AlGaSbAs (Cmmm)

AlGaSbAs was modelled from AlAs (P42/mnm) by making a 1 + 1 superlattice of As and Sb (001) planes, then replacing 50% of the Al by Ga in an ordered pattern.

We optimised the atoms and lattice with plane-wave HSE06 in VASP, keeping the symmetry. For comparison we relaxed it with r2SCAN (VASP) and the machine-learned potential PET-OMAD-S.

Computing times, on virtual CPUs of a shared Intel Xeon server
Method | k-points | One run
HSE06 (VASP) | 5×3×3 | 5 min on 8 CPUs
r2SCAN (VASP) | 6×3×3 | 2 min on 1 CPU
mBJ (VASP) | 6×3×3 | 2.4 min on 1 CPU
mTASK (VASP) | 6×3×3 | 2.6 min on 1 CPU
sX-LDA (VASP) | 3×2×2 | 7.2 min on 1 CPU
PET-OMAD-S | n/a | under 1 s on 1 CPU
One run is the wall time to compute the 8-atom cell from scratch, at fixed geometry with those k-points, plus any analysis of its bands, orbitals and charges, which differs between methods. Semilocal runs correct the energies, forces and stresses of HSE06 (VASP) for a coarse k-mesh, and a single run's time leaves them out.

Spin-orbit coupling is left out of the properties listed below, though the crystal holds Sb.

data_AlGaSbAs
_symmetry_space_group_name_H-M 'Cmmm'
_symmetry_Int_Tables_number 65
_cell_length_a 10.024
_cell_length_b 10.412
_cell_length_c 4.193
_cell_angle_alpha 90
_cell_angle_beta 90
_cell_angle_gamma 90
loop_
_atom_site_label
_atom_site_fract_x
_atom_site_fract_y
_atom_site_fract_z
Ga1 0.1845 0 0
Al1 0 0.3382 0.5
Sb1 0 0.1861 0
As1 0.3184 0 0.5

Al has 2 As at 2.48 and 2 Sb at 2.63 Å; Ga has 2 As at 2.49 and 2 Sb at 2.68 Å.

At 0 K, PBEsol in the program GPAW finds a vibration that is very soft or unstable. Its HSE06 energy of mixing from Al2SbAs and Ga2SbAs in the Cmmm structure is +7 meV/atom.

Property | HSE06 | r2SCAN | PET-OMAD-S
Band gap (eV) | 0.84 | 0.50 | n/a
Formation energy (eV/atom) | −0.310 | −0.285 | −0.155
Volume per atom (Å³) | 27.35 | 27.31 | 27.13
Bulk modulus (GPa) | n/a | n/a | 51
Harmonic-mean electron mass (m_e) | n/a | 0.071 | n/a
Harmonic-mean hole mass (m_e) | n/a | 0.18 | n/a

In HSE06 the gap is direct; the valence edge is mainly Sb p and As p; the conduction edge is mainly Ga s and As s. LDA in the program Quantum ESPRESSO disagrees on the band gap, giving 0.00 eV. All-electron PBEsol in the program FLEUR disagrees on the band gap, giving 0.09 eV.